Crystal record: EuLaCo2Ge4 (Immm)

The starting structure is that of TmLaIr2Ge4 (Immm), with Tm replaced by Eu, and Ir replaced by Co.

Method
VASP relaxed the atoms and the lattice in PBE+U, with PBE PAW potentials (Co, Ge_d, La, Eu), a 520 eV cutoff, Gaussian smearing of 0.1 eV, U = 6 eV on Eu f and 6×6×6 k-points along the computed cell's own vectors. The spins are collinear and spin–orbit coupling is left out, so no moment has an orbital part. An atom's moment is the part within a sphere round it, so the atoms' moments needn't add up to the cell's. In a test, a search of spin orders like the one below ended with antiparallel spins for three in four known antiferromagnets, and with parallel ones for seven in eight ferromagnets.

Computing times, on virtual CPUs of a shared server
Method | k-points | Work | Runs | Total CPU time
PBE+U (VASP) | 6×6×6 | 1 cell of 16 atoms, relaxed | 6 | 69 h
A total includes any relaxation, mostly from another method's geometry, and further runs for band edges, spin states, other properties or references, whose cells and meshes can differ.

The PBE+U formation energy is against the pure elements, each relaxed by the same method, and has no fitted corrections. In a test on known compounds, such values lay typically 0.05 eV per atom from measured enthalpies, and over 0.18 in one case of ten. It doesn't show whether the crystal is stable against other compounds.

Structure
The crystal is orthorhombic, Immm (No. 71), with a = 4.286 Å, b = 8.877 Å, c = 16.045 Å. These and the sites are of the conventional cell, and the computed one has 16 atoms.

Element | Site | Position | Spin moment in PBE+U (μB)
Co | 8l | 0, 0.2515, 0.3546 | −0.11
Ge | 8l | 0, 0.1596, 0.1960 | 0.00
Ge | 4j | 1/2, 0, 0.0862 | −0.01
Ge | 4i | 0, 0, 0.4206 | 0.00
La | 4g | 0, 0.2559, 0 | 0.00
Eu | 4j | 0, 1/2, 0.2082 | 6.64

Results
Property | Method and value
Net spin moment of the 16-atom cell | PBE+U gives 13.56 μB
Formation energy | PBE+U gives −0.489 eV/atom
Volume | PBE+U gives 19.08 Å³ per atom

In PBE+U the state given has parallel spins, and no gap or one of under 0.1 eV. Its spins started with sizes of 2.5 μB on Co and 7 μB on Eu. The crystal was first relaxed from a start with the spin of Eu opposed to those of the 3d metals, and two other patterns of signs were then tried at that geometry. The first state is the one given. The nearest other had antiparallel spins that cancel, and lay 2 meV per atom of Eu above it. So small a difference leaves the true order open. The relaxation kept the symmetry of the atoms and their starting spins. Any distortions of under 0.02 Å were then averaged out.